Relaxed structures: Mo2Se3Te

One point defect at a time was put into Mo2Se3Te: Se vacancy (site 3 of 3); Te-on-Se antisite (site 3 of 3); Se-on-Mo antisite (next to 6 Se). The perfect cell has 24 atoms. Its lattice was held, and the atoms relaxed.

A neutral Se vacancy (site 3 of 3) in Mo2Se3Te (P3m1), 24-atom cell, relaxed in PBE+D3(BJ) (VASP):
{"group": "P3m1", "cell": {"a": 6.662, "c": 12.968}, "sites": [["Mo", "1a", 0, 0, 0.2609], ["Mo", "1b", "1/3", "2/3", 0.7463], ["Mo", "3d", 0.3253, 0.1626, 0.7462], ["Mo", "3d", 0.5001, 0.0002, 0.2602], ["Se", "1a", 0, 0, 0.6183], ["Se", "1b", "1/3", "2/3", 0.3867], ["Se", "3d", 0.0014, 0.5007, 0.8734], ["Se", "3d", 0.3337, 0.1669, 0.3869], ["Se", "3d", 0.503, 0.0061, 0.6196], ["Te", "1b", "1/3", "2/3", 0.1139], ["Te", "3d", 0.3323, 0.1661, 0.1137]]}

A neutral Te-on-Se antisite (site 3 of 3) in Mo2Se3Te (P3m1), 24-atom cell, relaxed in PBE+D3(BJ) (VASP):
{"group": "P3m1", "cell": {"a": 6.662, "c": 12.968}, "sites": [["Mo", "1b", "1/3", "2/3", 0.2616], ["Mo", "1c", "2/3", "1/3", 0.7433], ["Mo", "3d", 0.1643, 0.3286, 0.7425], ["Mo", "3d", 0.3342, 0.1671, 0.2626], ["Se", "1b", "1/3", "2/3", 0.6175], ["Se", "1c", "2/3", "1/3", 0.3891], ["Se", "3d", 0.167, 0.334, 0.3886], ["Se", "3d", 0.3332, 0.1666, 0.871], ["Se", "3d", 0.3348, 0.1674, 0.6145], ["Te", "1b", "1/3", "2/3", 0.886], ["Te", "1c", "2/3", "1/3", 0.1153], ["Te", "3d", 0.1657, 0.3313, 0.1164]]}

A neutral Se-on-Mo antisite (next to 6 Se) in Mo2Se3Te (P3m1), 24-atom cell, relaxed in PBE+D3(BJ) (VASP):
24
Lattice="3.3312 -5.7697 0 -6.6623 0 0 0 0 -12.9678" pbc="T T T"
Se 1.761 -4.745 -11.384
Se -3.343 -2.045 -11.384
Se 0.081 -1.975 -11.394
Se -1.628 -4.835 -11.318
Mo -3.291 -3.875 -9.668
Mo 0.076 -3.818 -9.693
Mo -4.988 -1.049 -9.693
Se -2.305 -0.597 -9.573
Se -0.043 -1.904 -8.123
Se -1.623 -4.838 -8.04
Se 1.728 -4.654 -7.892
Se -3.438 -2.062 -7.892
Se -3.318 -3.859 -5.023
Se 0.012 -3.851 -5.032
Se -4.991 -0.977 -5.032
Se -1.651 -0.975 -5.024
Mo -1.648 -4.824 -3.394
Mo 1.674 -4.819 -3.391
Mo -3.323 -1.933 -3.391
Mo 0.015 -1.937 -3.383
Te -3.317 -3.86 -1.494
Te 0.012 -3.862 -1.481
Te -4.982 -0.972 -1.481
Te -1.653 -0.974 -1.488
